Relaxed structures: NaIn2I3

In NaIn2I3, a fraction x of the I atoms was replaced by Cl. Every composition used one cell of 12 atoms with 6 of these sites, and the atoms and the lattice relaxed.

NaIn2I3 (started in Immm), relaxed in rev-vdW-DF2 (CP2K):
{"group": "C2/m", "cell": {"a": 8.337, "b": 14.717, "c": 4.743, "beta": 124.65}, "sites": [["I", "2d", 0, 0.5, 0.5], ["I", "4h", 0, 0.1503, 0.5], ["In", "4g", 0, 0.331, 0], ["Na", "2a", 0, 0, 0]]}

NaIn2I2Cl (C2/c), relaxed in PBEsol (our DFT code):
{"group": "C2/c", "cell": {"a": 7.288, "b": 14.708, "c": 7.809, "beta": 113.62}, "sites": [["Cl", "4e", 0, 0.3689, 0.25], ["I", "4e", 0, 0.0774, 0.25], ["I", "4e", 0, 0.22, 0.75], ["In", "8f", 0.1792, 0.4242, 0.9799], ["Na", "4d", 0.25, 0.25, 0.5]]}

Na2In4I3Cl3 (C2), relaxed in PBEsol (our DFT code):
{"group": "C2", "cell": {"a": 7.182, "b": 14.583, "c": 7.724, "beta": 113.81}, "sites": [["Cl", "2a", 0, 0.1319, 0], ["Cl", "2a", 0, 0.7119, 0], ["Cl", "2b", 0, 0.8702, 0.5], ["I", "2a", 0, 0.4198, 0], ["I", "2b", 0, 0.2792, 0.5], ["I", "2b", 0, 0.5768, 0.5], ["In", "4c", 0.1785, 0.9225, 0.2279], ["In", "4c", 0.1902, 0.0834, 0.738], ["Na", "4c", 0.2206, 0.7491, 0.7709]]}

Na2In4ICl5 (C2/m), unstable to distortion according to a learned potential, relaxed in PBEsol (our DFT code) (doubtful: two programs disagree under PBEsol):
{"group": "C2/m", "cell": {"a": 7.315, "b": 13.829, "c": 7.313, "beta": 111.94}, "sites": [["Cl", "2c", 0, 0, 0.5], ["Cl", "4g", 0, 0.1474, 0], ["Cl", "4h", 0, 0.3686, 0.5], ["I", "2b", 0, 0.5, 0], ["In", "8j", 0.234, 0.176, 0.7283], ["Na", "4i", 0.2278, 0, 0.2592]]}

NaIn2Cl3 (C2/m), relaxed in r2SCAN (our DFT code) (doubtful: two programs disagree under PBEsol):
{"group": "C2/m", "cell": {"a": 7.234, "b": 14.191, "c": 4.02, "beta": 123.75}, "sites": [["Cl", "2d", 0, 0.5, 0.5], ["Cl", "4h", 0, 0.133, 0.5], ["In", "4g", 0, 0.3356, 0], ["Na", "2a", 0, 0, 0]]}

NaIn2Cl3 (C2/m), relaxed in PBEsol (our DFT code) (doubtful: two programs disagree under PBEsol):
{"group": "C2/m", "cell": {"a": 7.256, "b": 13.611, "c": 4.046, "beta": 123.88}, "sites": [["Cl", "2d", 0, 0.5, 0.5], ["Cl", "4h", 0, 0.1393, 0.5], ["In", "4g", 0, 0.3325, 0], ["Na", "2a", 0, 0, 0]]}

NaIn2Cl3 (C2/m), relaxed in rev-vdW-DF2 (CP2K):
{"group": "C2/m", "cell": {"a": 7.376, "b": 13.748, "c": 4.143, "beta": 124.1}, "sites": [["Cl", "2d", 0, 0.5, 0.5], ["Cl", "4h", 0, 0.138, 0.5], ["In", "4g", 0, 0.3324, 0], ["Na", "2a", 0, 0, 0]]}
